Relaxed structures: Ti3MoIr2

Biaxial strain was applied to Ti3MoIr2 in the (001) plane. Positive strain is tensile. The atoms and the rest of the lattice relaxed, so that the only stress is the imposed one.

Ti3MoIr2 (Cmmm), relaxed in r2SCAN+SOC (our DFT code):
{"group": "Cmmm", "cell": {"a": 4.395, "b": 13.146, "c": 3.107}, "sites": [["Ir", "4j", 0, 0.1684, 0.5], ["Mo", "2c", 0, 0.5, 0.5], ["Ti", "2a", 0, 0, 0], ["Ti", "4i", 0, 0.3367, 0]]}

Ti3MoIr2 (Cmmm), relaxed in OFR2 (VASP):
{"group": "Cmmm", "cell": {"a": 4.373, "b": 13.081, "c": 3.104}, "sites": [["Ir", "4j", 0, 0.1684, 0.5], ["Mo", "2c", 0, 0.5, 0.5], ["Ti", "2a", 0, 0, 0], ["Ti", "4i", 0, 0.3364, 0]]}

Ti3MoIr2 (Cmmm), relaxed in HSE06 (our DFT code):
{"group": "Cmmm", "cell": {"a": 4.392, "b": 13.129, "c": 3.084}, "sites": [["Ir", "4j", 0, 0.1688, 0.5], ["Mo", "2c", 0, 0.5, 0.5], ["Ti", "2a", 0, 0, 0], ["Ti", "4i", 0, 0.3375, 0]]}

Ti3MoIr2 (Cmmm), relaxed in HISS (our DFT code):
{"group": "Cmmm", "cell": {"a": 4.379, "b": 13.118, "c": 3.072}, "sites": [["Ir", "4j", 0, 0.1693, 0.5], ["Mo", "2c", 0, 0.5, 0.5], ["Ti", "2a", 0, 0, 0], ["Ti", "4i", 0, 0.3376, 0]]}

Ti3MoIr2 (Cmmm), relaxed in BLYP (SIESTA):
{"group": "Cmmm", "cell": {"a": 4.454, "b": 13.324, "c": 3.187}, "sites": [["Ir", "4j", 0, 0.1682, 0.5], ["Mo", "2c", 0, 0.5, 0.5], ["Ti", "2a", 0, 0, 0], ["Ti", "4i", 0, 0.3364, 0]]}

Ti3MoIr2 (Cmmm), -1% biaxial strain in the (001) plane, relaxed in r2SCAN (our DFT code):
{"group": "Cmmm", "cell": {"a": 4.355, "b": 13.021, "c": 3.139}, "sites": [["Ir", "4j", 0, 0.1686, 0.5], ["Mo", "2c", 0, 0.5, 0.5], ["Ti", "2a", 0, 0, 0], ["Ti", "4i", 0, 0.3364, 0]]}

Ti3MoIr2 (Cmmm), -1% biaxial strain in the (001) plane, relaxed in PBEsol (our DFT code):
{"group": "Cmmm", "cell": {"a": 4.319, "b": 12.925, "c": 3.128}, "sites": [["Ir", "4j", 0, 0.1686, 0.5], ["Mo", "2c", 0, 0.5, 0.5], ["Ti", "2a", 0, 0, 0], ["Ti", "4i", 0, 0.3362, 0]]}

Ti3MoIr2 (Cmmm), -1% biaxial strain in the (001) plane, relaxed in r2SCAN+SOC (our DFT code):
{"group": "Cmmm", "cell": {"a": 4.351, "b": 13.014, "c": 3.141}, "sites": [["Ir", "4j", 0, 0.1686, 0.5], ["Mo", "2c", 0, 0.5, 0.5], ["Ti", "2a", 0, 0, 0], ["Ti", "4i", 0, 0.3363, 0]]}

Ti3MoIr2 (Cmmm), -1% biaxial strain in the (001) plane, relaxed in OFR2 (VASP):
{"group": "Cmmm", "cell": {"a": 4.329, "b": 12.95, "c": 3.143}, "sites": [["Ir", "4j", 0, 0.1685, 0.5], ["Mo", "2c", 0, 0.5, 0.5], ["Ti", "2a", 0, 0, 0], ["Ti", "4i", 0, 0.336, 0]]}

Ti3MoIr2 (Cmmm), -1% biaxial strain in the (001) plane, relaxed in HSE06 (our DFT code):
{"group": "Cmmm", "cell": {"a": 4.349, "b": 12.999, "c": 3.105}, "sites": [["Ir", "4j", 0, 0.1689, 0.5], ["Mo", "2c", 0, 0.5, 0.5], ["Ti", "2a", 0, 0, 0], ["Ti", "4i", 0, 0.3374, 0]]}

Ti3MoIr2 (Cmmm), -1% biaxial strain in the (001) plane, relaxed in HISS (our DFT code):
{"group": "Cmmm", "cell": {"a": 4.336, "b": 12.991, "c": 3.087}, "sites": [["Ir", "4j", 0, 0.1693, 0.5], ["Mo", "2c", 0, 0.5, 0.5], ["Ti", "2a", 0, 0, 0], ["Ti", "4i", 0, 0.3376, 0]]}

Ti3MoIr2 (Cmmm), -0.5% biaxial strain in the (001) plane, relaxed in r2SCAN (our DFT code):
{"group": "Cmmm", "cell": {"a": 4.377, "b": 13.087, "c": 3.12}, "sites": [["Ir", "4j", 0, 0.1685, 0.5], ["Mo", "2c", 0, 0.5, 0.5], ["Ti", "2a", 0, 0, 0], ["Ti", "4i", 0, 0.3366, 0]]}

Ti3MoIr2 (Cmmm), -0.5% biaxial strain in the (001) plane, relaxed in PBEsol (our DFT code):
{"group": "Cmmm", "cell": {"a": 4.341, "b": 12.99, "c": 3.108}, "sites": [["Ir", "4j", 0, 0.1685, 0.5], ["Mo", "2c", 0, 0.5, 0.5], ["Ti", "2a", 0, 0, 0], ["Ti", "4i", 0, 0.3364, 0]]}

Ti3MoIr2 (Cmmm), -0.5% biaxial strain in the (001) plane, relaxed in r2SCAN+SOC (our DFT code):
{"group": "Cmmm", "cell": {"a": 4.373, "b": 13.08, "c": 3.123}, "sites": [["Ir", "4j", 0, 0.1685, 0.5], ["Mo", "2c", 0, 0.5, 0.5], ["Ti", "2a", 0, 0, 0], ["Ti", "4i", 0, 0.3365, 0]]}

Ti3MoIr2 (Cmmm), -0.5% biaxial strain in the (001) plane, relaxed in OFR2 (VASP):
{"group": "Cmmm", "cell": {"a": 4.351, "b": 13.015, "c": 3.123}, "sites": [["Ir", "4j", 0, 0.1684, 0.5], ["Mo", "2c", 0, 0.5, 0.5], ["Ti", "2a", 0, 0, 0], ["Ti", "4i", 0, 0.3362, 0]]}

Ti3MoIr2 (Cmmm), -0.5% biaxial strain in the (001) plane, relaxed in HSE06 (our DFT code):
{"group": "Cmmm", "cell": {"a": 4.371, "b": 13.064, "c": 3.094}, "sites": [["Ir", "4j", 0, 0.1689, 0.5], ["Mo", "2c", 0, 0.5, 0.5], ["Ti", "2a", 0, 0, 0], ["Ti", "4i", 0, 0.3375, 0]]}

Ti3MoIr2 (Cmmm), -0.5% biaxial strain in the (001) plane, relaxed in HISS (our DFT code):
{"group": "Cmmm", "cell": {"a": 4.358, "b": 13.056, "c": 3.078}, "sites": [["Ir", "4j", 0, 0.1692, 0.5], ["Mo", "2c", 0, 0.5, 0.5], ["Ti", "2a", 0, 0, 0], ["Ti", "4i", 0, 0.3376, 0]]}

Ti3MoIr2 (Cmmm), +0.5% biaxial strain in the (001) plane, relaxed in r2SCAN (our DFT code):
{"group": "Cmmm", "cell": {"a": 4.421, "b": 13.219, "c": 3.089}, "sites": [["Ir", "4j", 0, 0.1683, 0.5], ["Mo", "2c", 0, 0.5, 0.5], ["Ti", "2a", 0, 0, 0], ["Ti", "4i", 0, 0.3369, 0]]}

Ti3MoIr2 (Cmmm), +0.5% biaxial strain in the (001) plane, relaxed in PBEsol (our DFT code):
{"group": "Cmmm", "cell": {"a": 4.385, "b": 13.121, "c": 3.073}, "sites": [["Ir", "4j", 0, 0.1683, 0.5], ["Mo", "2c", 0, 0.5, 0.5], ["Ti", "2a", 0, 0, 0], ["Ti", "4i", 0, 0.3368, 0]]}

Ti3MoIr2 (Cmmm), +0.5% biaxial strain in the (001) plane, relaxed in r2SCAN+SOC (our DFT code):
{"group": "Cmmm", "cell": {"a": 4.417, "b": 13.211, "c": 3.093}, "sites": [["Ir", "4j", 0, 0.1683, 0.5], ["Mo", "2c", 0, 0.5, 0.5], ["Ti", "2a", 0, 0, 0], ["Ti", "4i", 0, 0.3368, 0]]}

Ti3MoIr2 (Cmmm), +0.5% biaxial strain in the (001) plane, relaxed in OFR2 (VASP):
{"group": "Cmmm", "cell": {"a": 4.395, "b": 13.146, "c": 3.087}, "sites": [["Ir", "4j", 0, 0.1683, 0.5], ["Mo", "2c", 0, 0.5, 0.5], ["Ti", "2a", 0, 0, 0], ["Ti", "4i", 0, 0.3366, 0]]}

Ti3MoIr2 (Cmmm), +0.5% biaxial strain in the (001) plane, relaxed in HSE06 (our DFT code):
{"group": "Cmmm", "cell": {"a": 4.414, "b": 13.196, "c": 3.074}, "sites": [["Ir", "4j", 0, 0.1688, 0.5], ["Mo", "2c", 0, 0.5, 0.5], ["Ti", "2a", 0, 0, 0], ["Ti", "4i", 0, 0.3376, 0]]}

Ti3MoIr2 (Cmmm), +0.5% biaxial strain in the (001) plane, relaxed in HISS (our DFT code):
{"group": "Cmmm", "cell": {"a": 4.402, "b": 13.188, "c": 3.062}, "sites": [["Ir", "4j", 0, 0.1692, 0.5], ["Mo", "2c", 0, 0.5, 0.5], ["Ti", "2a", 0, 0, 0], ["Ti", "4i", 0, 0.3376, 0]]}

Ti3MoIr2 (Cmmm), +1% biaxial strain in the (001) plane, relaxed in r2SCAN (our DFT code):
{"group": "Cmmm", "cell": {"a": 4.443, "b": 13.284, "c": 3.077}, "sites": [["Ir", "4j", 0, 0.1682, 0.5], ["Mo", "2c", 0, 0.5, 0.5], ["Ti", "2a", 0, 0, 0], ["Ti", "4i", 0, 0.3369, 0]]}

Ti3MoIr2 (Cmmm), +1% biaxial strain in the (001) plane, relaxed in PBEsol (our DFT code):
{"group": "Cmmm", "cell": {"a": 4.407, "b": 13.186, "c": 3.058}, "sites": [["Ir", "4j", 0, 0.1683, 0.5], ["Mo", "2c", 0, 0.5, 0.5], ["Ti", "2a", 0, 0, 0], ["Ti", "4i", 0, 0.3369, 0]]}

Ti3MoIr2 (Cmmm), +1% biaxial strain in the (001) plane, relaxed in LDA (VASP):
{"group": "Cmmm", "cell": {"a": 4.379, "b": 13.106, "c": 3.035}, "sites": [["Ir", "4j", 0, 0.1683, 0.5], ["Mo", "2c", 0, 0.5, 0.5], ["Ti", "2a", 0, 0, 0], ["Ti", "4i", 0, 0.3372, 0]]}

Ti3MoIr2 (Cmmm), +1% biaxial strain in the (001) plane, relaxed in r2SCAN+SOC (our DFT code):
{"group": "Cmmm", "cell": {"a": 4.439, "b": 13.277, "c": 3.08}, "sites": [["Ir", "4j", 0, 0.1683, 0.5], ["Mo", "2c", 0, 0.5, 0.5], ["Ti", "2a", 0, 0, 0], ["Ti", "4i", 0, 0.3368, 0]]}

Ti3MoIr2 (Cmmm), +1% biaxial strain in the (001) plane, relaxed in OFR2 (VASP):
{"group": "Cmmm", "cell": {"a": 4.416, "b": 13.212, "c": 3.072}, "sites": [["Ir", "4j", 0, 0.1682, 0.5], ["Mo", "2c", 0, 0.5, 0.5], ["Ti", "2a", 0, 0, 0], ["Ti", "4i", 0, 0.3367, 0]]}

Ti3MoIr2 (Cmmm), +1% biaxial strain in the (001) plane, relaxed in HSE06 (our DFT code):
{"group": "Cmmm", "cell": {"a": 4.436, "b": 13.261, "c": 3.065}, "sites": [["Ir", "4j", 0, 0.1687, 0.5], ["Mo", "2c", 0, 0.5, 0.5], ["Ti", "2a", 0, 0, 0], ["Ti", "4i", 0, 0.3376, 0]]}

Ti3MoIr2 (Cmmm), +1% biaxial strain in the (001) plane, relaxed in HISS (our DFT code):
{"group": "Cmmm", "cell": {"a": 4.424, "b": 13.253, "c": 3.055}, "sites": [["Ir", "4j", 0, 0.1691, 0.5], ["Mo", "2c", 0, 0.5, 0.5], ["Ti", "2a", 0, 0, 0], ["Ti", "4i", 0, 0.3376, 0]]}

Ti3MoIr2 (Cmmm), +1% biaxial strain in the (001) plane, relaxed in BLYP (SIESTA):
{"group": "Cmmm", "cell": {"a": 4.499, "b": 13.457, "c": 3.15}, "sites": [["Ir", "4j", 0, 0.1681, 0.5], ["Mo", "2c", 0, 0.5, 0.5], ["Ti", "2a", 0, 0, 0], ["Ti", "4i", 0, 0.3368, 0]]}

Ti3MoIr2 (Cmmm), +1% biaxial strain in the (001) plane, other dimensions held, relaxed in r2SCAN (our DFT code):
{"group": "Cmmm", "cell": {"a": 4.443, "b": 13.284, "c": 3.103}, "sites": [["Ir", "4j", 0, 0.1682, 0.5], ["Mo", "2c", 0, 0.5, 0.5], ["Ti", "2a", 0, 0, 0], ["Ti", "4i", 0, 0.3369, 0]]}

Ti3MoIr2 (Cmmm), +1% biaxial strain in the (001) plane, other dimensions held, relaxed in PBEsol (our DFT code):
{"group": "Cmmm", "cell": {"a": 4.407, "b": 13.186, "c": 3.09}, "sites": [["Ir", "4j", 0, 0.1683, 0.5], ["Mo", "2c", 0, 0.5, 0.5], ["Ti", "2a", 0, 0, 0], ["Ti", "4i", 0, 0.3367, 0]]}

Ti3MoIr2 (Cmmm), +1% biaxial strain in the (001) plane, other dimensions held, relaxed in r2SCAN+SOC (our DFT code):
{"group": "Cmmm", "cell": {"a": 4.439, "b": 13.277, "c": 3.107}, "sites": [["Ir", "4j", 0, 0.1683, 0.5], ["Mo", "2c", 0, 0.5, 0.5], ["Ti", "2a", 0, 0, 0], ["Ti", "4i", 0, 0.3367, 0]]}

Ti3MoIr2 (Cmmm), +1% biaxial strain in the (001) plane, other dimensions held, relaxed in OFR2 (VASP):
{"group": "Cmmm", "cell": {"a": 4.416, "b": 13.212, "c": 3.104}, "sites": [["Ir", "4j", 0, 0.1682, 0.5], ["Mo", "2c", 0, 0.5, 0.5], ["Ti", "2a", 0, 0, 0], ["Ti", "4i", 0, 0.3365, 0]]}

Ti3MoIr2 (Cmmm), +1% biaxial strain in the (001) plane, other dimensions held, relaxed in HSE06 (our DFT code):
{"group": "Cmmm", "cell": {"a": 4.436, "b": 13.261, "c": 3.083}, "sites": [["Ir", "4j", 0, 0.1687, 0.5], ["Mo", "2c", 0, 0.5, 0.5], ["Ti", "2a", 0, 0, 0], ["Ti", "4i", 0, 0.3376, 0]]}

Ti3MoIr2 (Cmmm), +1% biaxial strain in the (001) plane, other dimensions held, relaxed in HISS (our DFT code):
{"group": "Cmmm", "cell": {"a": 4.424, "b": 13.253, "c": 3.07}, "sites": [["Ir", "4j", 0, 0.1692, 0.5], ["Mo", "2c", 0, 0.5, 0.5], ["Ti", "2a", 0, 0, 0], ["Ti", "4i", 0, 0.3376, 0]]}
